Hexagonal CsCdCO3H from first principles

CsCdCO3H was modelled from KCdCO3F (P-6m2) by replacing F by H, then replacing K by Cs.

VASP relaxed the cell in r2SCAN, with PBE PAW potentials (H, C, O, Cd, Cs_sv), a 520 eV cutoff, Gaussian smearing of 0.02 eV. That geometry also served for the hybrid HSE06@PBE (GPAW). A copy was also relaxed with PBEsol (VASP).

Computing times, on virtual CPUs of a shared Intel Xeon server
Method | k-points | One run
r2SCAN (VASP) | 6×6×7 | not given
r2SCAN (GPAW) | 6×6×7 | 2.1 min on 4 CPUs
PBEsol (VASP) | 6×6×7 | not given
r2SCAN+D3(BJ) (GPAW) | 6×6×7 | 2.3 min on 4 CPUs
HSE06@PBE (GPAW) | 3×3×4 | 73 s on 2 CPUs
One run is the wall time to compute the 7-atom cell from scratch, at fixed geometry with those k-points, plus any analysis of its bands, orbitals and charges, which differs between methods.

A machine-learned potential finds that this structure, once disturbed, distorts and gains at least 106 meV per atom. The formation energy's elemental references include diamond-cubic C.

data_CsCdCO3H
_symmetry_space_group_name_H-M 'P-6m2'
_symmetry_Int_Tables_number 187
_cell_length_a 5.456
_cell_length_b 5.456
_cell_length_c 4.319
_cell_angle_alpha 90
_cell_angle_beta 90
_cell_angle_gamma 120
loop_
_atom_site_label
_atom_site_fract_x
_atom_site_fract_y
_atom_site_fract_z
C1 0.3333 0.6667 0.5
O1 0.1969 0.3939 0.5
H1 0.6667 0.3333 0
Cs1 0 0 0
Cd1 0.6667 0.3333 0.5

Cs has 6 O at 2.85 Å; C has 3 O at 1.29 Å.

Property | Method and value
Band gap (eV) | r2SCAN gives 1.19, HSE06@PBE gives 2.27, PBEsol gives 0.59
Formation energy (eV/atom) | r2SCAN gives −1.202, PBEsol gives −1.140
Volume per atom (Å³) | r2SCAN gives 15.91, PBEsol gives 15.60
Harmonic-mean electron mass (m_e) | r2SCAN gives 0.363, PBEsol gives 0.323
Highest TO phonon at Γ (cm⁻¹) | PBEsol gives 1420

In r2SCAN the gap is direct; the valence edge is mainly O p; the conduction edge is mainly Cd s.

At 0 K, PBEsol finds it unstable, with imaginary vibration at the zone centre (down to 257i cm⁻¹).